Relaxed structures: Ag2FeSnS4

Biaxial strain was applied to Ag2FeSnS4 in the (001) plane. Positive strain is tensile. The atoms and the rest of the lattice relaxed, so that the only stress is the imposed one.

Ag2FeSnS4 (Fmm2), -2% biaxial strain in the (001) plane, spin-polarized, relaxed in PBEsol (VASP):
{"group": "Fmm2", "cell": {"a": 7.604, "b": 7.605, "c": 11.903}, "sites": [["Ag", "8b", 0.25, 0.25, 0.2501], ["Fe", "4a", 0, 0, 0.9994], ["S", "8c", 0, 0.2321, 0.884], ["S", "8d", 0.2309, 0, 0.1159], ["Sn", "4a", 0, 0, 0.5005]]}

Ag2FeSnS4 (Fmm2), -1% biaxial strain in the (001) plane, spin-polarized, relaxed in PBEsol (VASP):
{"group": "Fmm2", "cell": {"a": 7.681, "b": 7.682, "c": 11.748}, "sites": [["Ag", "8b", 0.25, 0.25, 0.2502], ["Fe", "4a", 0, 0, 0.9994], ["S", "8c", 0, 0.2323, 0.8839], ["S", "8d", 0.2312, 0, 0.1161], ["Sn", "4a", 0, 0, 0.5004]]}

Ag2FeSnS4 (Fmm2), +1% biaxial strain in the (001) plane, spin-polarized, relaxed in PBEsol (VASP):
{"group": "Fmm2", "cell": {"a": 7.837, "b": 7.837, "c": 11.432}, "sites": [["Ag", "8b", 0.25, 0.25, 0.2502], ["Fe", "4a", 0, 0, 0.9994], ["S", "8c", 0, 0.2326, 0.8834], ["S", "8d", 0.2316, 0, 0.1165], ["Sn", "4a", 0, 0, 0.5004]]}

Ag2FeSnS4 (Fmm2), +2% biaxial strain in the (001) plane, spin-polarized, relaxed in PBEsol (VASP):
{"group": "Fmm2", "cell": {"a": 7.914, "b": 7.915, "c": 11.27}, "sites": [["Ag", "8b", 0.25, 0.25, 0.2502], ["Fe", "4a", 0, 0, 0.9994], ["S", "8c", 0, 0.2326, 0.8831], ["S", "8d", 0.2317, 0, 0.1168], ["Sn", "4a", 0, 0, 0.5003]]}

Ag2FeSnS4 (Fmm2), +2% biaxial strain in the (001) plane, other dimensions held, spin-polarized, relaxed in PBEsol (VASP):
{"group": "Fmm2", "cell": {"a": 7.914, "b": 7.915, "c": 11.591}, "sites": [["Ag", "8b", 0.25, 0.25, 0.2502], ["Fe", "4a", 0, 0, 0.9995], ["S", "8c", 0, 0.2328, 0.8839], ["S", "8d", 0.2322, 0, 0.116], ["Sn", "4a", 0, 0, 0.5002]]}
